Relaxed structures: KCdCl2Br

In KCdCl2Br, a fraction x of the K atoms was replaced by Rb. Every composition used one cell of 10 atoms with 2 of these sites, and the atoms and the lattice relaxed.

KCdCl2Br (P4/mmm), relaxed in AM05 (VASP):
{"group": "P4/mmm", "cell": {"a": 5.194, "c": 5.512}, "sites": [["Br", "1c", 0.5, 0.5, 0], ["Cd", "1d", 0.5, 0.5, 0.5], ["Cl", "2e", 0, 0.5, 0.5], ["K", "1a", 0, 0, 0]]}

KCdCl2Br (P4/mmm), relaxed in MS2 (GPAW):
{"group": "P4/mmm", "cell": {"a": 5.177, "c": 5.488}, "sites": [["Br", "1c", 0.5, 0.5, 0], ["Cd", "1d", 0.5, 0.5, 0.5], ["Cl", "2e", 0, 0.5, 0.5], ["K", "1a", 0, 0, 0]]}

RbKCd2Cl4Br2 (I4/mmm), unstable to distortion according to a learned potential, relaxed in PBEsol (our DFT code):
{"group": "I4/mmm", "cell": {"a": 7.295, "c": 10.912}, "sites": [["Br", "4c", 0, 0.5, 0], ["Cd", "4d", 0, 0.5, 0.25], ["Cl", "8f", 0.25, 0.25, 0.25], ["K", "2b", 0, 0, 0.5], ["Rb", "2a", 0, 0, 0]]}

RbKCd2Cl4Br2 (I4/mmm), unstable to distortion according to a learned potential, relaxed in r2SCAN (our DFT code):
{"group": "I4/mmm", "cell": {"a": 7.355, "c": 11.017}, "sites": [["Br", "4c", 0, 0.5, 0], ["Cd", "4d", 0, 0.5, 0.25], ["Cl", "8f", 0.25, 0.25, 0.25], ["K", "2b", 0, 0, 0.5], ["Rb", "2a", 0, 0, 0]]}

RbKCd2Cl4Br2 (I4/mmm), unstable to distortion according to a learned potential, relaxed in AM05 (VASP):
{"group": "I4/mmm", "cell": {"a": 7.368, "c": 11.027}, "sites": [["Br", "4c", 0, 0.5, 0], ["Cd", "4d", 0, 0.5, 0.25], ["Cl", "8f", 0.25, 0.25, 0.25], ["K", "2b", 0, 0, 0.5], ["Rb", "2a", 0, 0, 0]]}

RbKCd2Cl4Br2 (I4/mmm), unstable to distortion according to a learned potential, relaxed in MS2 (GPAW):
{"group": "I4/mmm", "cell": {"a": 7.346, "c": 10.979}, "sites": [["Br", "4c", 0, 0.5, 0], ["Cd", "4d", 0, 0.5, 0.25], ["Cl", "8f", 0.25, 0.25, 0.25], ["K", "2b", 0, 0, 0.5], ["Rb", "2a", 0, 0, 0]]}

RbKCd2Cl4Br2 (I4/mmm), unstable to distortion according to a learned potential, relaxed in LDA (CP2K):
{"group": "I4/mmm", "cell": {"a": 7.237, "c": 10.798}, "sites": [["Br", "4c", 0, 0.5, 0], ["Cd", "4d", 0, 0.5, 0.25], ["Cl", "8f", 0.25, 0.25, 0.25], ["K", "2b", 0, 0, 0.5], ["Rb", "2a", 0, 0, 0]]}

RbCdCl2Br (P4/mmm), relaxed in AM05 (VASP):
{"group": "P4/mmm", "cell": {"a": 5.225, "c": 5.515}, "sites": [["Br", "1c", 0.5, 0.5, 0], ["Cd", "1d", 0.5, 0.5, 0.5], ["Cl", "2e", 0, 0.5, 0.5], ["Rb", "1a", 0, 0, 0]]}

RbCdCl2Br (P4/mmm), relaxed in LDA (CP2K):
{"group": "P4/mmm", "cell": {"a": 5.129, "c": 5.398}, "sites": [["Br", "1c", 0.5, 0.5, 0], ["Cd", "1d", 0.5, 0.5, 0.5], ["Cl", "2e", 0, 0.5, 0.5], ["Rb", "1a", 0, 0, 0]]}
